Crystal record: WHfCAl (R3m)

WHfCAl was derived from WTiCSi (R3m; itself made from WTiC2 by substitution) by replacing Si by Al, then replacing Ti by Hf.

How was it computed?
PBE: plane-wave DFT (our DFT code), gave the structure
MACE-MPA-0: machine-learned potential, relaxed for itself

Computing times, on virtual CPUs of a shared Intel Xeon (Granite Rapids) server
Method | k-points | One run
PBE (our DFT code) | 13×13×13 | 1.9 min on 1 CPU
r2SCAN (VASP) | 13×13×13 | not given
MACE-MPA-0 | n/a | under 1 s on 1 CPU
One run is the wall time to compute the 4-atom cell from scratch, at fixed geometry with those k-points, plus any analysis of its bands, orbitals and charges, which differs between methods.

The density of states is a broadened average over interpolated bands, and can be 20% or more from the value at the Fermi level itself. The formation energy's elemental references include diamond-cubic C. The Fermi velocity is from interpolated bands, which at times puts it 10 to 20% too low.

Where are the atoms?
data_WHfCAl
_symmetry_space_group_name_H-M 'R3m'
_symmetry_Int_Tables_number 160
_cell_length_a 3.138
_cell_length_b 3.138
_cell_length_c 21.137
_cell_angle_alpha 90
_cell_angle_beta 90
_cell_angle_gamma 120
loop_
_atom_site_label
_atom_site_fract_x
_atom_site_fract_y
_atom_site_fract_z
C1 0 0 0.2548
Al1 0 0 0.7438
Hf1 0 0 0.5264
W1 0 0 0.975

What does the calculation predict?
Property | Method and value
Formation energy (eV/atom) | PBE gives −0.330, MACE-MPA-0 gives −0.366
Volume per atom (Å³) | PBE gives 15.02, MACE-MPA-0 gives 15.01
Bulk modulus (GPa) | PBE gives 166, MACE-MPA-0 gives 184
Density of states at E_F (states/eV per atom) | PBE gives 0.46
Shear modulus (GPa) | PBE gives 71, MACE-MPA-0 gives 76
Debye temperature from elasticity (K) | PBE gives 341, MACE-MPA-0 gives 354
Highest phonon at Γ (cm⁻¹) | PBE gives 663, MACE-MPA-0 gives 499
Mean Fermi velocity (10⁵ m/s) | PBE gives 3.9

It has no band gap in PBE, and the states at the Fermi level are mainly W d and Hf d.

What is known of its stability?
At 0 K, PBE finds no imaginary vibration at the zone centre.